Trigonal IrSF from first principles

The starting structure is a calculated one from the Alexandria database (agm002063654).

We optimised the atoms and lattice with plane-wave r2SCAN+D3(BJ) in our DFT code, keeping the symmetry. We then ran the hybrid HSE06+D3(BJ) (VASP) on the result. For comparison we relaxed it with rVV10 (our DFT code) and the machine-learned potential SevenNet-l3i5+D3(BJ).

Computing times, on virtual CPUs of a shared AMD EPYC server
Method | k-points | One run
r2SCAN+D3(BJ) (our DFT code) | 10×10×6 | 22 s on 1 CPU
r2SCAN+D3(BJ) (VASP) | 10×10×6 | not given
rVV10 (our DFT code) | 10×10×6 | 17 s on 1 CPU
MS2 (GPAW) | 10×10×6 | not given
HISS (our DFT code) | 6×6×4 | 30 s on 1 CPU
HSE06+D3(BJ) (VASP) | 6×6×4 | not given
HSE06+D3(BJ) (our DFT code) | 6×6×4 | 24 s on 1 CPU
SevenNet-l3i5+D3(BJ) | n/a | under 1 s on 1 CPU
One run is the wall time to compute the 3-atom cell from scratch, at fixed geometry with those k-points, plus any analysis of its bands, orbitals and charges, which differs between methods.

Spin-orbit coupling is left out of the properties listed below, though the crystal holds Ir. The formation energy's elemental references include the S8 molecule.

The crystal is trigonal (P3m1). Its primitive cell in POSCAR format:
IrSF
1.0
3.3492 0 0
-1.6746 2.9005 0
0 0 4.73
F S Ir
1 1 1
Direct
0.6667 0.3333 0.7466
0.3333 0.6667 0.2363
0 0 0.9972

Ir has 3 F at 2.27 and 3 S at 2.24 Å.

Property | r2SCAN+D3(BJ) | HSE06+D3(BJ) | rVV10 | SevenNet-l3i5+D3(BJ)
Band gap (eV) | 1.47 | 2.28 | 1.04 | n/a
Formation energy (eV/atom) | −1.009 | n/a | −0.935 | −0.638
Volume per atom (Å³) | 15.32 | n/a | 15.84 | 16.08
Bulk modulus (GPa) | n/a | n/a | 62 | 53
Harmonic-mean electron mass (m_e) | n/a | n/a | 1.188 | n/a
Harmonic-mean hole mass (m_e) | 1.02 | n/a | 0.95 | n/a

In r2SCAN+D3(BJ) the gap is indirect; the valence edge is mainly Ir d and S p.

At 0 K, rVV10 finds no imaginary vibration at the zone centre.